CoAgCu2 (I4/mmm)

This crystal was derived from NiAgCu2 (I4/mmm; itself made from Cu by substitution) by replacing Ni by Co.

How was it computed?
The DFT code relaxed the cell in PBEsol, with the DFT code's soft PAW datasets, plane waves to 420 eV, Gaussian smearing of 0.1 eV. A copy was also relaxed with the machine-learned potential SevenNet-0.

Computing times, on virtual CPUs of a shared Intel Xeon (Granite Rapids) server
Method | k-points | One run
PBEsol | 13×13×13 | 63 s on 4 CPUs
SevenNet-0 | n/a | under 1 s on 1 CPU
One run is the wall time to compute the 4-atom cell from scratch, at fixed geometry with those k-points, plus any analysis of its bands, orbitals and charges, which differs between methods.

The density of states is a broadened average over interpolated bands, and can be 20% or more from the value at the Fermi level itself. Bulk CoAgCu2 (CoAgCu2) was computed with parallel spins. At its relaxed geometry under PBEsol, the lower of two antiparallel starts ends about 25 meV per magnetic atom lower, so the moment, gap and stability given are not the ground state's.

Where are the atoms?
{"space_group": "I4/mmm (No. 139)", "abc_angstrom": [3.754, 3.754, 7.105], "angles": [90, 90, 90], "sites": [["Co", "2b", 0, 0, 0.5], ["Cu", "4d", 0, 0.5, 0.25], ["Ag", "2a", 0, 0, 0]]}

What does the calculation predict?
Property | PBEsol | SevenNet-0
Formation energy (eV/atom) | 0.303 | 0.269
Spin moment per atom (μB) | 0.37 | n/a
Volume per atom (Å³) | 12.52 | 13.45
Bulk modulus (GPa) | n/a | 127
Density of states within 0.4 eV of E_F (states/eV per atom) | 1.03 | n/a

It has no band gap in PBEsol, and the states at the Fermi level are mainly Co d.

What is known of its stability?
At 0 K, SevenNet-0 finds it unstable, with imaginary vibration in a supercell of 32 atoms (down to 35i cm⁻¹). In PBEsol it is unstable against its elements.